Monoclinic LiCoGe2O6 from first principles

The starting structure is that of LiFeSi2O6 (C2/c), with Fe replaced by Co, and Si replaced by Ge.

Method
VASP relaxed the atoms and the lattice in PBE+U, with PBE PAW potentials (Li_sv, O, Co, Ge_d), a 520 eV cutoff, Gaussian smearing of 0.05 eV, U = 3.32 eV on Co d and 4×4×4 k-points along the computed cell's own vectors. r2SCAN was run once at that geometry, with no U, from the same starting spins. The spins are collinear and spin–orbit coupling is left out, so no moment has an orbital part. An atom's moment is the part within a sphere round it, so the atoms' moments needn't add up to the cell's. In a test, such moments on V to Ni lay typically 0.2 to 0.4 μB from measured ordered moments. In a test, a search of spin orders like the one below ended with antiparallel spins for three in four known antiferromagnets, and with parallel ones for seven in eight ferromagnets.

Computing times, on virtual CPUs of a shared Intel Xeon server
Method | k-points | Work | Runs | Total CPU time
PBE+U (VASP) | 4×4×4 | 1 cell of 20 atoms, relaxed | 25 | 5.5 h
r2SCAN (VASP) | 4×4×4 | 1 cell of 20 atoms, fixed geometry | 1 | 35 min
A total includes any relaxation, mostly from another method's geometry, and further runs for band edges, spin states, other properties or references, whose cells and meshes can differ.

The PBE+U formation energy is against the pure elements, each relaxed by the same method but with no U on Co. It includes the fitted corrections of Wang et al. (2021) that the Materials Project uses: −0.687 eV for each O and −1.638 eV for each Co. In a test on known compounds, such values lay typically 0.05 eV per atom from measured enthalpies, and over 0.18 in one case of ten. It doesn't show whether the crystal is stable against other compounds.

Structure
The crystal is monoclinic (C2/c). Its 20-atom cell in POSCAR format:
LiCoGe2O6
1.0
5.1512 -4.2227 0.0186
5.1512 4.2227 0.0186
-1.975 0 5.2698
Li O Co Ge
2 12 2 4
Direct
0.2781 0.7219 0.25
0.7219 0.2781 0.75
0.0039 0.197 0.6471
0.6725 0.6095 0.9272
0.3905 0.3275 0.5728
0.3275 0.3905 0.0728
0.6095 0.6725 0.4272
0.3619 0.9303 0.7222
0.9961 0.803 0.3529
0.197 0.0039 0.1471
0.0697 0.6381 0.7778
0.6381 0.0697 0.2778
0.9303 0.3619 0.2222
0.803 0.9961 0.8529
0.9037 0.0963 0.25
0.0963 0.9037 0.75
0.3764 0.1904 0.2469
0.6236 0.8096 0.7531
0.1904 0.3764 0.7469
0.8096 0.6236 0.2531

Spin moments in μB, in the same order of atoms:
PBE+U: 0.00 0.00 −0.01 0.00 0.00 0.00 0.00 −0.17 0.01 0.01 −0.17 0.17 0.17 −0.01 3.11 −3.11 0.02 −0.02 −0.02 0.02
r2SCAN: 0.00 0.00 −0.01 0.00 0.00 0.00 0.00 −0.19 0.01 0.01 −0.19 0.19 0.19 −0.01 3.07 −3.07 0.02 −0.02 −0.02 0.02

Results
Property | Method and value
Net spin moment of the 20-atom cell | PBE+U gives 0.00 μB, r2SCAN gives 0.00 μB
Formation energy | PBE+U gives −1.924 eV/atom
Volume | PBE+U gives 11.48 Å³ per atom

In PBE+U the state given has antiparallel spins that cancel, and a gap at the computed k-points. Its spins started with sizes of 4 μB on Co. The crystal was first relaxed from a start with parallel spins, and one other pattern of signs was then tried at that geometry. That lay 15 meV per atom of Co below the first state, so it was relaxed in its turn and is the one given. The first had parallel spins, with a net moment of 8.00 μB for this cell. An order that wasn't tried may lie lower. The same was done from low starting moments on Co, which ended 17 meV per atom higher, with no moment on Co. The relaxation kept the symmetry of the atoms and their starting spins. Any distortions of under 0.02 Å were then averaged out.